Relaxed structures: In3Ga2P2Sb3

One point defect at a time was put into In3Ga2P2Sb3: Ga-on-P antisite (next to 4 In); Ga vacancy (next to 4 Sb); Sb-on-In antisite (next to 4 Sb). The perfect cell has 30 atoms. Its lattice was held, and the atoms relaxed.

In3Ga2P2Sb3 (Cm), relaxed in r2SCAN (our DFT code):
{"group": "Cm", "cell": {"a": 7.502, "b": 4.331, "c": 17.977, "beta": 98.0}, "sites": [["Ga", "2a", 0.2057, 0, 0.6167], ["Ga", "2a", 0.3986, 0, 0.1958], ["In", "2a", 0.0986, 0.5, 0.7962], ["In", "2a", 0.3015, 0.5, 0.4042], ["In", "2a", 0.4945, 0.5, 0.9833], ["P", "2a", 0.0507, 0.5, 0.6521], ["P", "2a", 0.4466, 0.5, 0.8405], ["Sb", "2a", 0.156, 0, 0.4678], ["Sb", "2a", 0.2487, 0.5, 0.2458], ["Sb", "2a", 0.3492, 0, 0.0476]]}

In3Ga2P2Sb3 (Cm), relaxed in PBEsol (our DFT code):
{"group": "Cm", "cell": {"a": 7.465, "b": 4.31, "c": 17.894, "beta": 97.99}, "sites": [["Ga", "2a", 0.1013, 0.5, 0.8042], ["Ga", "2a", 0.2939, 0.5, 0.3822], ["In", "2a", 0.0059, 0, 0.0177], ["In", "2a", 0.1985, 0, 0.5958], ["In", "2a", 0.4015, 0, 0.2036], ["P", "2a", 0.0537, 0, 0.1603], ["P", "2a", 0.4494, 0, 0.3482], ["Sb", "2a", 0.1508, 0.5, 0.9525], ["Sb", "2a", 0.2512, 0, 0.754], ["Sb", "2a", 0.3438, 0.5, 0.5316]]}

In3Ga2P2Sb3 (Cm), relaxed in vdW-DF3-opt1 (Quantum ESPRESSO):
{"group": "Cm", "cell": {"a": 7.487, "b": 4.323, "c": 17.94, "beta": 98.0}, "sites": [["Ga", "2a", 0.1013, 0.5, 0.8041], ["Ga", "2a", 0.294, 0.5, 0.3825], ["In", "2a", 0.0058, 0, 0.0174], ["In", "2a", 0.1985, 0, 0.5959], ["In", "2a", 0.4015, 0, 0.2036], ["P", "2a", 0.0537, 0, 0.1601], ["P", "2a", 0.4494, 0, 0.3483], ["Sb", "2a", 0.1508, 0.5, 0.9524], ["Sb", "2a", 0.2512, 0, 0.754], ["Sb", "2a", 0.3438, 0.5, 0.5318]]}

A neutral Ga-on-P antisite (next to 4 In) in In3Ga2P2Sb3 (Cm), 30-atom cell, spin-polarized, relaxed in r2SCAN (our DFT code):
30
Lattice="6.4971 -3.7511 0 6.4971 3.7511 0 -2.1657 1.2504 17.8019" pbc="T T T"
Sb 6.528 -1.261 0.858
Sb 4.362 2.483 0.889
Sb 8.688 2.48 0.858
Ga 6.497 -1.266 3.489
Ga 2.179 -1.242 3.489
Ga 4.352 2.489 3.513
Sb 6.521 1.237 4.372
Sb 10.83 1.242 4.385
Sb 2.173 1.254 4.385
In 6.499 1.25 7.177
In 2.163 1.254 7.198
In 10.824 1.251 7.198
Sb 4.335 0.005 8.332
Sb 8.653 0.006 8.338
Sb 6.495 3.745 8.332
Ga 4.319 0.01 11.001
Ga 8.641 0.013 11.006
Ga 6.483 3.757 11.001
P 6.481 -1.259 11.599
P 2.165 -1.232 11.599
P 4.295 2.522 11.578
In 6.465 -1.266 14.206
In 2.163 -1.215 14.206
In 4.3 2.519 14.169
P 10.804 1.248 14.944
P 2.156 1.272 14.944
Ga 6.474 1.264 14.901
In 2.189 1.243 17.471
In 6.546 1.222 17.474
In 10.847 1.234 17.471

A neutral Ga-on-P antisite (next to 4 In) in In3Ga2P2Sb3 (Cm), 30-atom cell, spin-polarized, relaxed in PBEsol (our DFT code):
30
Lattice="6.4647 -3.7324 0 6.4647 3.7324 0 -2.1549 1.2441 17.72" pbc="T T T"
Sb 6.506 -1.25 0.844
Sb 8.646 2.455 0.844
Sb 4.331 2.476 0.879
Ga 6.465 -1.262 3.468
Ga 2.17 -1.235 3.468
Ga 4.328 2.478 3.497
Sb 6.491 1.229 4.346
Sb 2.162 1.247 4.369
Sb 10.775 1.236 4.369
In 6.47 1.241 7.136
In 2.153 1.246 7.168
In 10.772 1.244 7.168
Sb 4.32 0.006 8.307
Sb 8.611 0.005 8.317
Sb 6.465 3.721 8.307
Ga 4.303 0.006 10.971
Ga 8.596 0.013 10.982
Ga 6.456 3.735 10.971
P 4.28 2.506 11.529
P 6.451 -1.257 11.554
P 2.159 -1.225 11.554
In 4.261 2.516 14.11
In 6.418 -1.263 14.153
In 2.148 -1.195 14.153
Ga 6.444 1.256 14.774
P 10.741 1.241 14.868
P 2.141 1.275 14.868
In 6.512 1.217 17.344
In 2.178 1.238 17.384
In 10.791 1.227 17.384

A neutral Ga vacancy (next to 4 Sb) in In3Ga2P2Sb3 (Cm), 30-atom cell, relaxed in r2SCAN (our DFT code):
29
Lattice="6.4971 -3.7511 0 6.4971 3.7511 0 -2.1657 1.2504 17.8019" pbc="T T T"
Sb 2.177 -1.252 0.885
Sb 6.504 -1.26 0.885
Sb 4.341 2.495 1.282
Ga 6.495 -1.256 3.577
Ga 2.17 -1.246 3.577
Sb 10.828 0.986 4.258
Sb 2.394 1.383 4.258
Sb 6.286 1.372 4.257
In 4.322 -2.471 7.05
In 2.135 1.244 7.05
In 6.507 1.245 7.056
Sb 4.322 0.026 8.306
Sb 8.675 -0.007 8.306
Sb 6.47 3.747 8.306
Ga 0.003 0.004 10.971
Ga 4.329 -0.004 10.971
Ga 8.655 0.005 10.974
P 6.491 -1.251 11.608
P 2.163 -1.245 11.608
P 4.333 2.5 11.602
In 6.499 -1.249 14.186
In 4.331 2.501 14.182
In 8.663 2.499 14.186
P 6.502 1.248 14.985
P 10.825 1.246 14.982
P 2.168 1.255 14.982
In 6.632 1.172 17.537
In 10.702 1.167 17.532
In 2.174 1.402 17.532

A neutral Ga vacancy (next to 4 Sb) in In3Ga2P2Sb3 (Cm), 30-atom cell, relaxed in PBEsol (our DFT code):
29
Lattice="6.4647 -3.7324 0 6.4647 3.7324 0 -2.1549 1.2441 17.72" pbc="T T T"
Sb 6.473 -1.258 0.886
Sb 2.171 -1.245 0.886
Sb 4.32 2.482 1.386
Ga 6.465 -1.254 3.568
Ga 2.164 -1.239 3.568
Sb 10.776 0.919 4.186
Sb 2.438 1.405 4.186
Sb 6.211 1.391 4.184
In 4.297 -2.465 6.977
In 2.128 1.244 6.977
In 6.463 1.245 6.985
Sb 4.298 0.021 8.257
Sb 8.626 -0.004 8.259
Sb 6.44 3.732 8.257
Ga 0.004 0.006 10.925
Ga 4.307 -0.007 10.925
Ga 8.607 0.007 10.933
P 4.312 2.487 11.545
P 2.151 -1.235 11.559
P 6.455 -1.245 11.559
In 2.154 -1.244 14.133
In 6.464 -1.243 14.133
In 4.309 2.489 14.122
P 6.472 1.24 14.932
P 10.766 1.237 14.929
P 2.157 1.255 14.929
In 10.628 1.145 17.475
In 6.619 1.155 17.481
In 2.168 1.421 17.475

A neutral Sb-on-In antisite (next to 4 Sb) in In3Ga2P2Sb3 (Cm), 30-atom cell, relaxed in r2SCAN (our DFT code):
30
Lattice="6.4971 -3.7511 0 6.4971 3.7511 0 -2.1657 1.2504 17.8019" pbc="T T T"
Sb 6.49 -1.278 0.793
Sb 2.186 -1.23 0.793
Sb 4.313 2.511 0.779
Ga 6.487 -1.261 3.409
Ga 2.17 -1.236 3.409
Ga 4.313 2.511 3.397
Sb 6.485 1.258 4.157
Sb 2.16 1.258 4.333
Sb 10.819 1.252 4.333
Sb 6.505 1.246 7.212
In 10.829 1.241 7.16
In 2.174 1.254 7.16
Sb 0.008 0.027 8.435
Sb 4.312 -0.02 8.435
Sb 8.688 -0.014 8.448
Ga 4.364 0.006 11.115
Ga 8.654 0.005 11.125
Ga 6.508 3.72 11.115
P 6.505 -1.242 11.64
P 4.358 2.486 11.626
P 8.66 2.49 11.64
In 6.493 -1.237 14.206
In 4.336 2.498 14.184
In 8.649 2.498 14.206
P 10.823 1.248 14.936
P 2.165 1.257 14.936
P 6.484 1.258 14.968
In 10.83 1.235 17.469
In 2.18 1.257 17.469
In 6.477 1.262 17.495

A neutral Sb-on-In antisite (next to 4 Sb) in In3Ga2P2Sb3 (Cm), 30-atom cell, relaxed in PBEsol (our DFT code):
30
Lattice="6.4647 -3.7324 0 6.4647 3.7324 0 -2.1549 1.2441 17.72" pbc="T T T"
Sb 6.458 -1.271 0.794
Sb 2.174 -1.225 0.794
Sb 4.295 2.497 0.776
Ga 6.449 -1.256 3.402
Ga 2.158 -1.225 3.402
Ga 4.283 2.504 3.386
Sb 6.446 1.255 4.162
Sb 10.759 1.248 4.321
Sb 2.144 1.256 4.321
In 2.167 1.25 7.134
In 10.776 1.231 7.134
Sb 6.473 1.24 7.172
Sb 0.011 0.027 8.404
Sb 4.292 -0.023 8.404
Sb 8.644 -0.014 8.42
Ga 4.348 0.004 11.082
Ga 8.615 0.003 11.095
Ga 6.481 3.697 11.082
P 6.478 -1.242 11.572
P 4.337 2.472 11.556
P 8.624 2.476 11.572
In 6.459 -1.23 14.127
In 4.312 2.487 14.105
In 8.604 2.486 14.127
P 10.767 1.243 14.855
P 2.152 1.251 14.855
P 6.449 1.253 14.887
In 2.169 1.248 17.374
In 10.778 1.23 17.374
In 6.446 1.255 17.402

A neutral Sb-on-In antisite (next to 4 Sb) in In3Ga2P2Sb3 (Cm), 30-atom cell, relaxed in vdW-DF3-opt1 (Quantum ESPRESSO):
30
Lattice="6.4841 -3.7436 0 6.4841 3.7436 0 -2.1614 1.2479 17.7652" pbc="T T T"
Sb 6.476 -1.276 0.795
Sb 2.182 -1.227 0.795
Sb 4.307 2.505 0.784
Ga 6.477 -1.267 3.409
Ga 2.174 -1.232 3.409
Ga 4.307 2.505 3.401
Sb 6.479 1.251 4.182
Sb 10.8 1.247 4.33
Sb 2.158 1.254 4.33
In 10.805 1.24 7.147
In 2.167 1.253 7.147
Sb 6.484 1.248 7.192
Sb 0.006 0.035 8.425
Sb 4.295 -0.023 8.425
Sb 8.668 -0.013 8.432
Ga 4.357 0.006 11.115
Ga 8.634 0.006 11.124
Ga 6.496 3.711 11.115
P 6.492 -1.245 11.599
P 4.344 2.483 11.581
P 8.647 2.487 11.599
In 4.326 2.494 14.139
In 6.479 -1.234 14.162
In 8.631 2.493 14.162
P 10.8 1.246 14.893
P 2.159 1.254 14.893
P 6.47 1.256 14.927
In 10.808 1.23 17.42
In 2.178 1.255 17.42
In 6.464 1.259 17.45
